Relaxed structures: AgInS2

In AgInS2, every In atom was replaced by Ga, Lu or Tl. Each began in the structure of AgInS2, and the atoms and the lattice relaxed within its symmetry.

AgInS2 (R-3m), unstable to distortion according to a learned potential, relaxed in r2SCAN:
{"group": "R-3m", "cell": {"a": 3.787, "c": 19.273}, "sites": [["Ag", "3a", 0, 0, 0], ["In", "3b", 0, 0, 0.5], ["S", "6c", 0, 0, 0.2442]]}

AgGaS2 (R-3m), unstable to distortion according to a learned potential, relaxed in r2SCAN:
{"group": "R-3m", "cell": {"a": 3.569, "c": 19.296}, "sites": [["Ag", "3a", 0, 0, 0], ["Ga", "3b", 0, 0, 0.5], ["S", "6c", 0, 0, 0.2378]]}

AgGaS2 (R-3m), unstable to distortion according to a learned potential, relaxed in PBEsol:
{"group": "R-3m", "cell": {"a": 3.555, "c": 18.748}, "sites": [["Ag", "3a", 0, 0, 0], ["Ga", "3b", 0, 0, 0.5], ["S", "6c", 0, 0, 0.2403]]}

AgLuS2 (R-3m), unstable to distortion according to a learned potential, relaxed in r2SCAN:
{"group": "R-3m", "cell": {"a": 3.909, "c": 18.76}, "sites": [["Ag", "3a", 0, 0, 0], ["Lu", "3b", 0, 0, 0.5], ["S", "6c", 0, 0, 0.2447]]}

AgTlS2 (R-3m), relaxed in r2SCAN:
{"group": "R-3m", "cell": {"a": 3.89, "c": 18.92}, "sites": [["Ag", "3a", 0, 0, 0], ["S", "6c", 0, 0, 0.253], ["Tl", "3b", 0, 0, 0.5]]}

AgTlS2 (R-3m), relaxed in PBEsol:
{"group": "R-3m", "cell": {"a": 3.848, "c": 18.61}, "sites": [["Ag", "3a", 0, 0, 0], ["S", "6c", 0, 0, 0.2568], ["Tl", "3b", 0, 0, 0.5]]}

AgGaS2 (R-3m), held on the lattice of AgInS2, relaxed in r2SCAN:
{"group": "R-3m", "cell": {"a": 3.787, "c": 19.275}, "sites": [["Ag", "3a", 0, 0, 0], ["Ga", "3b", 0, 0, 0.5], ["S", "6c", 0, 0, 0.2369]]}

AgGaS2 (R-3m), held on the lattice of AgInS2, relaxed in PBEsol:
{"group": "R-3m", "cell": {"a": 3.761, "c": 18.768}, "sites": [["Ag", "3a", 0, 0, 0], ["Ga", "3b", 0, 0, 0.5], ["S", "6c", 0, 0, 0.2398]]}
